Relaxed structures: NaGaSe2

In NaGaSe2, a fraction x of the Ga atoms was replaced by In. Every composition used one cell of 8 atoms with 2 of these sites, and the atoms and the lattice relaxed.

NaGaSe2 (I-42d), relaxed in PBEsol+D3 (GPAW) (doubtful: it relaxed to a cell whose proportions differ from the given one's by over 8%):
{"group": "I-42d", "cell": {"a": 6.761, "c": 8.524}, "sites": [["Ga", "4b", 0, 0, 0.5], ["Na", "4a", 0, 0, 0], ["Se", "8d", 0.1968, 0.75, 0.625]]}

NaGaSe2 (I-42d), relaxed in r2SCAN+D3(BJ)-ATM (our DFT code):
{"group": "I-42d", "cell": {"a": 6.633, "c": 9.399}, "sites": [["Ga", "4b", 0, 0, 0.5], ["Na", "4a", 0, 0, 0], ["Se", "8d", 0.1929, 0.75, 0.625]]}

NaGaSe2 (I-42d), relaxed in TM (VASP):
{"group": "I-42d", "cell": {"a": 6.706, "c": 9.029}, "sites": [["Ga", "4b", 0, 0, 0.5], ["Na", "4a", 0, 0, 0], ["Se", "8d", 0.1938, 0.75, 0.625]]}

Na2InGaSe4 (I-4), relaxed in r2SCAN (our DFT code):
{"group": "I-4", "cell": {"a": 6.695, "c": 10.138}, "sites": [["Ga", "2b", 0, 0, 0.5], ["In", "2d", 0, 0.5, 0.75], ["Na", "2a", 0, 0, 0], ["Na", "2c", 0, 0.5, 0.25], ["Se", "8g", 0.203, 0.7641, 0.6194]]}

Na2InGaSe4 (I-4), relaxed in r2SCAN+D3(BJ)-ATM (our DFT code):
{"group": "I-4", "cell": {"a": 6.704, "c": 9.881}, "sites": [["Ga", "2b", 0, 0, 0.5], ["In", "2d", 0, 0.5, 0.75], ["Na", "2a", 0, 0, 0], ["Na", "2c", 0, 0.5, 0.25], ["Se", "8g", 0.2045, 0.7641, 0.6195]]}

NaInSe2 (I-42d), relaxed in r2SCAN+D3(BJ)-ATM (our DFT code):
{"group": "I-42d", "cell": {"a": 6.78, "c": 10.318}, "sites": [["In", "4b", 0, 0, 0.5], ["Na", "4a", 0, 0, 0], ["Se", "8d", 0.2161, 0.75, 0.625]]}
